Relaxed structures: GaBAs2

One point defect at a time was put into GaBAs2: As vacancy; Ga interstitial. The perfect cell has 64 atoms. Its lattice was held, and the atoms relaxed.

GaBAs2 (I-42d), relaxed in r2SCAN:
{"group": "I-42d", "cell": {"a": 5.27, "c": 10.211}, "sites": [["As", "8d", 0.1983, 0.25, 0.125], ["B", "4a", 0, 0, 0], ["Ga", "4b", 0, 0, 0.5]]}

GaBAs2 (I-42d), relaxed in r2SCAN+D3(BJ)-ATM:
{"group": "I-42d", "cell": {"a": 5.252, "c": 10.173}, "sites": [["As", "8d", 0.1982, 0.25, 0.125], ["B", "4a", 0, 0, 0], ["Ga", "4b", 0, 0, 0.5]]}

A neutral As vacancy in GaBAs2 (I-42d), 64-atom cell, relaxed in r2SCAN (doubtful: the result may have an error that comes from the set-up or the analysis):
{"group": "C2", "cell": {"a": 22.982, "b": 10.54, "c": 10.54, "beta": 117.3}, "sites": [["As", "2a", 0, 0.4661, 0], ["As", "2a", 0, 0.9619, 0], ["As", "2b", 0, 0.4643, 0.5], ["As", "4c", 0.0002, 0.6632, 0.2548], ["As", "4c", 0.0011, 0.1598, 0.2542], ["As", "4c", 0.1172, 0.9341, 0.8777], ["As", "4c", 0.1233, 0.1856, 0.0954], ["As", "4c", 0.1241, 0.4356, 0.8984], ["As", "4c", 0.1244, 0.6884, 0.5987], ["As", "4c", 0.1246, 0.6872, 0.095], ["As", "4c", 0.1264, 0.4366, 0.4026], ["As", "4c", 0.1267, 0.9329, 0.3988], ["As", "4c", 0.1267, 0.1872, 0.5984], ["As", "4c", 0.2479, 0.9125, 0.2413], ["As", "4c", 0.2493, 0.4104, 0.2489], ["As", "4c", 0.2498, 0.2117, 0.0006], ["As", "4c", 0.2499, 0.212, 0.5008], ["B", "4c", 0.0608, 0.0601, 0.9323], ["B", "4c", 0.0621, 0.5631, 0.9342], ["B", "4c", 0.0641, 0.5614, 0.4374], ["B", "4c", 0.0752, 0.0767, 0.4245], ["B", "4c", 0.1841, 0.8121, 0.0498], ["B", "4c", 0.1868, 0.3113, 0.0616], ["B", "4c", 0.1886, 0.8103, 0.564], ["B", "4c", 0.1901, 0.3146, 0.567], ["Ga", "4c", 0.0451, 0.8214, 0.6355], ["Ga", "4c", 0.0616, 0.3111, 0.6833], ["Ga", "4c", 0.0619, 0.8092, 0.1852], ["Ga", "4c", 0.0626, 0.3138, 0.1873], ["Ga", "4c", 0.1864, 0.5634, 0.8119], ["Ga", "4c", 0.1869, 0.0604, 0.8114], ["Ga", "4c", 0.1871, 0.5626, 0.3101], ["Ga", "4c", 0.1878, 0.0631, 0.3089]]}

A neutral As vacancy in GaBAs2 (I-42d), 64-atom cell, relaxed in PBEsol (doubtful: the result may have an error that comes from the set-up or the analysis):
{"group": "C2", "cell": {"a": 22.882, "b": 10.512, "c": 10.512, "beta": 117.35}, "sites": [["As", "2a", 0, 0.4685, 0], ["As", "2a", 0, 0.9631, 0], ["As", "2b", 0, 0.466, 0.5], ["As", "4c", 0.0004, 0.663, 0.7449], ["As", "4c", 0.001, 0.1584, 0.254], ["As", "4c", 0.1173, 0.9343, 0.8794], ["As", "4c", 0.1233, 0.1854, 0.0949], ["As", "4c", 0.124, 0.4352, 0.8995], ["As", "4c", 0.1242, 0.6888, 0.5979], ["As", "4c", 0.1247, 0.6872, 0.0938], ["As", "4c", 0.1262, 0.4367, 0.4041], ["As", "4c", 0.1267, 0.1868, 0.5979], ["As", "4c", 0.1268, 0.9307, 0.3998], ["As", "4c", 0.248, 0.9113, 0.2411], ["As", "4c", 0.2492, 0.4091, 0.2489], ["As", "4c", 0.2496, 0.2127, 0.501], ["As", "4c", 0.2498, 0.213, 0.0009], ["B", "4c", 0.0609, 0.0604, 0.9329], ["B", "4c", 0.0622, 0.5634, 0.9339], ["B", "4c", 0.0639, 0.562, 0.4375], ["B", "4c", 0.0755, 0.0753, 0.4241], ["B", "4c", 0.1841, 0.8128, 0.0495], ["B", "4c", 0.1867, 0.311, 0.0619], ["B", "4c", 0.1888, 0.8094, 0.5645], ["B", "4c", 0.1899, 0.3144, 0.5675], ["Ga", "4c", 0.0452, 0.8251, 0.6357], ["Ga", "4c", 0.0614, 0.3111, 0.6829], ["Ga", "4c", 0.0616, 0.8084, 0.1843], ["Ga", "4c", 0.0625, 0.3142, 0.1874], ["Ga", "4c", 0.1862, 0.5634, 0.8119], ["Ga", "4c", 0.1869, 0.5624, 0.31], ["Ga", "4c", 0.1873, 0.0604, 0.8122], ["Ga", "4c", 0.1876, 0.0627, 0.3094]]}

A neutral As vacancy in GaBAs2 (I-42d), 64-atom cell, relaxed in r2SCAN+D3(BJ)-ATM (doubtful: the result may have an error that comes from the set-up or the analysis):
{"group": "C2", "cell": {"a": 22.898, "b": 10.505, "c": 10.505, "beta": 117.31}, "sites": [["As", "2a", 0, 0.4662, 0], ["As", "2a", 0, 0.962, 0], ["As", "2b", 0, 0.4643, 0.5], ["As", "4c", 0.0001, 0.6633, 0.2549], ["As", "4c", 0.001, 0.1597, 0.2542], ["As", "4c", 0.1171, 0.934, 0.8775], ["As", "4c", 0.1233, 0.1855, 0.0955], ["As", "4c", 0.1241, 0.4356, 0.8985], ["As", "4c", 0.1243, 0.6886, 0.5988], ["As", "4c", 0.1246, 0.6872, 0.0951], ["As", "4c", 0.1264, 0.4367, 0.4027], ["As", "4c", 0.1266, 0.9326, 0.399], ["As", "4c", 0.1266, 0.1871, 0.5984], ["As", "4c", 0.2479, 0.9124, 0.2412], ["As", "4c", 0.2493, 0.4103, 0.2489], ["As", "4c", 0.2497, 0.2117, 0.0006], ["As", "4c", 0.2498, 0.212, 0.5008], ["B", "4c", 0.0608, 0.0601, 0.9324], ["B", "4c", 0.0622, 0.5632, 0.9342], ["B", "4c", 0.0641, 0.5616, 0.4375], ["B", "4c", 0.0748, 0.076, 0.425], ["B", "4c", 0.1841, 0.8121, 0.0497], ["B", "4c", 0.1868, 0.3112, 0.0617], ["B", "4c", 0.1885, 0.8102, 0.5641], ["B", "4c", 0.19, 0.3146, 0.5671], ["Ga", "4c", 0.045, 0.8223, 0.6351], ["Ga", "4c", 0.0617, 0.3112, 0.6834], ["Ga", "4c", 0.0619, 0.8092, 0.1851], ["Ga", "4c", 0.0625, 0.3138, 0.1874], ["Ga", "4c", 0.1864, 0.5634, 0.8118], ["Ga", "4c", 0.187, 0.0604, 0.8115], ["Ga", "4c", 0.1871, 0.5625, 0.3102], ["Ga", "4c", 0.1877, 0.063, 0.309]]}

A neutral Ga interstitial in GaBAs2 (I-42d), 64-atom cell, relaxed in r2SCAN:
{"group": "C2", "cell": {"a": 22.982, "b": 10.54, "c": 10.54, "beta": 117.3}, "sites": [["As", "2a", 0, 0.1583, 0], ["As", "2a", 0, 0.661, 0], ["As", "2b", 0, 0.1526, 0.5], ["As", "2b", 0, 0.6737, 0.5], ["As", "4c", 0, 0.9618, 0.2482], ["As", "4c", 0.0012, 0.4619, 0.2427], ["As", "4c", 0.125, 0.1847, 0.848], ["As", "4c", 0.1252, 0.9337, 0.1499], ["As", "4c", 0.1253, 0.4348, 0.15], ["As", "4c", 0.1255, 0.9349, 0.6523], ["As", "4c", 0.1255, 0.6846, 0.3478], ["As", "4c", 0.1264, 0.6866, 0.853], ["As", "4c", 0.1285, 0.1775, 0.3447], ["As", "4c", 0.1313, 0.437, 0.6577], ["As", "4c", 0.2492, 0.9084, 0.9987], ["As", "4c", 0.2497, 0.7104, 0.2503], ["As", "4c", 0.25, 0.9068, 0.501], ["As", "4c", 0.25, 0.2118, 0.2484], ["B", "4c", 0.0625, 0.0578, 0.1846], ["B", "4c", 0.0625, 0.0578, 0.6881], ["B", "4c", 0.0635, 0.5622, 0.1839], ["B", "4c", 0.0641, 0.5639, 0.6933], ["B", "4c", 0.1875, 0.8098, 0.8124], ["B", "4c", 0.1876, 0.8098, 0.3123], ["B", "4c", 0.1881, 0.3099, 0.3105], ["B", "4c", 0.1895, 0.3082, 0.8162], ["Ga", "2b", 0, 0.4315, 0.5], ["Ga", "4c", 0.0623, 0.8102, 0.937], ["Ga", "4c", 0.063, 0.3079, 0.9386], ["Ga", "4c", 0.0651, 0.8151, 0.4352], ["Ga", "4c", 0.0691, 0.2993, 0.4355], ["Ga", "4c", 0.1874, 0.06, 0.062], ["Ga", "4c", 0.1884, 0.5589, 0.0634], ["Ga", "4c", 0.1886, 0.0583, 0.5642], ["Ga", "4c", 0.1902, 0.5625, 0.5619]]}

A neutral Ga interstitial in GaBAs2 (I-42d), 64-atom cell, relaxed in PBEsol:
{"group": "C2", "cell": {"a": 22.882, "b": 10.512, "c": 10.512, "beta": 117.35}, "sites": [["As", "2a", 0, 0.1576, 0], ["As", "2a", 0, 0.6598, 0], ["As", "2b", 0, 0.1533, 0.5], ["As", "2b", 0, 0.6727, 0.5], ["As", "4c", 0, 0.9634, 0.2481], ["As", "4c", 0.0015, 0.4627, 0.2439], ["As", "4c", 0.1251, 0.1851, 0.847], ["As", "4c", 0.1252, 0.9335, 0.1505], ["As", "4c", 0.1252, 0.9354, 0.6535], ["As", "4c", 0.1253, 0.4349, 0.151], ["As", "4c", 0.1255, 0.6848, 0.3467], ["As", "4c", 0.126, 0.6861, 0.851], ["As", "4c", 0.1295, 0.1756, 0.3429], ["As", "4c", 0.1314, 0.4379, 0.6587], ["As", "4c", 0.2491, 0.9074, 0.9987], ["As", "4c", 0.2497, 0.7117, 0.2501], ["As", "4c", 0.2497, 0.7133, 0.7518], ["As", "4c", 0.2499, 0.4053, 0.4988], ["B", "4c", 0.0624, 0.0588, 0.6882], ["B", "4c", 0.0624, 0.0575, 0.1839], ["B", "4c", 0.0633, 0.5636, 0.6907], ["B", "4c", 0.0636, 0.5622, 0.1842], ["B", "4c", 0.1872, 0.8101, 0.8124], ["B", "4c", 0.1876, 0.8099, 0.3122], ["B", "4c", 0.1882, 0.3099, 0.31], ["B", "4c", 0.1894, 0.3084, 0.816], ["Ga", "2b", 0, 0.4263, 0.5], ["Ga", "4c", 0.0622, 0.81, 0.9365], ["Ga", "4c", 0.0629, 0.3083, 0.9381], ["Ga", "4c", 0.065, 0.8155, 0.4352], ["Ga", "4c", 0.0711, 0.2988, 0.4356], ["Ga", "4c", 0.1875, 0.0604, 0.062], ["Ga", "4c", 0.1884, 0.5591, 0.063], ["Ga", "4c", 0.1889, 0.0579, 0.565], ["Ga", "4c", 0.1905, 0.563, 0.5616]]}

A neutral Ga interstitial in GaBAs2 (I-42d), 64-atom cell, relaxed in r2SCAN+D3(BJ)-ATM:
{"group": "C2", "cell": {"a": 22.898, "b": 10.505, "c": 10.505, "beta": 117.31}, "sites": [["As", "2a", 0, 0.1583, 0], ["As", "2a", 0, 0.661, 0], ["As", "2b", 0, 0.1528, 0.5], ["As", "2b", 0, 0.6739, 0.5], ["As", "4c", 0, 0.9619, 0.2481], ["As", "4c", 0.0012, 0.4619, 0.2428], ["As", "4c", 0.125, 0.1847, 0.848], ["As", "4c", 0.1252, 0.9336, 0.1499], ["As", "4c", 0.1253, 0.4347, 0.1501], ["As", "4c", 0.1255, 0.935, 0.6523], ["As", "4c", 0.1255, 0.6845, 0.3478], ["As", "4c", 0.1264, 0.6866, 0.8529], ["As", "4c", 0.1286, 0.1772, 0.3447], ["As", "4c", 0.1313, 0.4371, 0.6577], ["As", "4c", 0.2492, 0.9084, 0.9987], ["As", "4c", 0.2497, 0.7105, 0.2502], ["As", "4c", 0.25, 0.4066, 0.499], ["As", "4c", 0.25, 0.2119, 0.2483], ["B", "4c", 0.0624, 0.0578, 0.1845], ["B", "4c", 0.0624, 0.0579, 0.6881], ["B", "4c", 0.0635, 0.5622, 0.184], ["B", "4c", 0.064, 0.564, 0.693], ["B", "4c", 0.1875, 0.8099, 0.8124], ["B", "4c", 0.1876, 0.8098, 0.3122], ["B", "4c", 0.188, 0.3098, 0.3104], ["B", "4c", 0.1894, 0.3082, 0.8162], ["Ga", "2b", 0, 0.4312, 0.5], ["Ga", "4c", 0.0623, 0.8102, 0.937], ["Ga", "4c", 0.063, 0.3079, 0.9385], ["Ga", "4c", 0.0651, 0.8152, 0.4351], ["Ga", "4c", 0.0693, 0.2993, 0.4356], ["Ga", "4c", 0.1874, 0.06, 0.0619], ["Ga", "4c", 0.1884, 0.5589, 0.0633], ["Ga", "4c", 0.1887, 0.0582, 0.5644], ["Ga", "4c", 0.1903, 0.5626, 0.5618]]}
